Crystal record: Sn2BiSbS5 (R3m)

Sn2BiSbS5 was built from Sn2BiSbTe5 (R3m; itself made from Ge2Bi2Te5 by substitution) by replacing Te by S.

How was it computed?
We optimised the atoms and lattice with plane-wave r2SCAN+rVV10 in our DFT code, keeping the symmetry. For comparison we relaxed it with rVV10 (our DFT code) and vdW-DF-cx (VASP).

Computing times, on virtual CPUs of a shared AMD EPYC server
Method | k-points | One run
r2SCAN+rVV10 (our DFT code) | 9×9×9 | 3.1 min on 1 CPU
rVV10 (our DFT code) | 9×9×9 | 1.8 min on 1 CPU
vdW-DF-cx (VASP) | 9×9×9 | not given
LAK (VASP) | 9×9×9 | not given
HSE06 (our DFT code) | 9×9×9 | 2.2 min on 16 CPUs
One run is the wall time to compute the 9-atom cell from scratch, at fixed geometry with those k-points, plus any analysis of its bands, orbitals and charges, which differs between methods.

The formation energy's elemental references include the S8 molecule. The density of states is a broadened average over interpolated bands, and can be 20% or more from the value at the Fermi level itself.

Where are the atoms?
The crystal is trigonal, R3m (No. 160, hexagonal axes), with a = 3.944 Å, c = 51.652 Å. Its sites are Sn 3a (0, 0, 0.0834), 3a (0, 0, 0.4935); Sb 3a (0, 0, 0.3093); S 3a (0, 0, 0.6069), 3a (0, 0, 0.8002), 3a (0, 0, 0.2086), 3a (0, 0, 0.0023), 3a (0, 0, 0.3907); Bi 3a (0, 0, 0.9051).

What is known of its stability?
At 0 K, r2SCAN+rVV10 finds no imaginary vibration at the zone centre.

What does the calculation predict?
Property | Method and value
Formation energy (eV/atom) | r2SCAN+rVV10 gives −0.414, rVV10 gives −0.466, vdW-DF-cx gives −0.451
Volume per atom (Å³) | r2SCAN+rVV10 gives 25.77, rVV10 gives 26.61, vdW-DF-cx gives 24.82
Bulk modulus (GPa) | rVV10 gives 37
Density of states at E_F (states/eV per atom) | r2SCAN+rVV10 gives 0.09, vdW-DF-cx gives 0.14
Shear modulus (GPa) | rVV10 gives 15
Highest phonon at Γ (cm⁻¹) | r2SCAN+rVV10 gives 285, rVV10 gives 262

It has no band gap in r2SCAN+rVV10.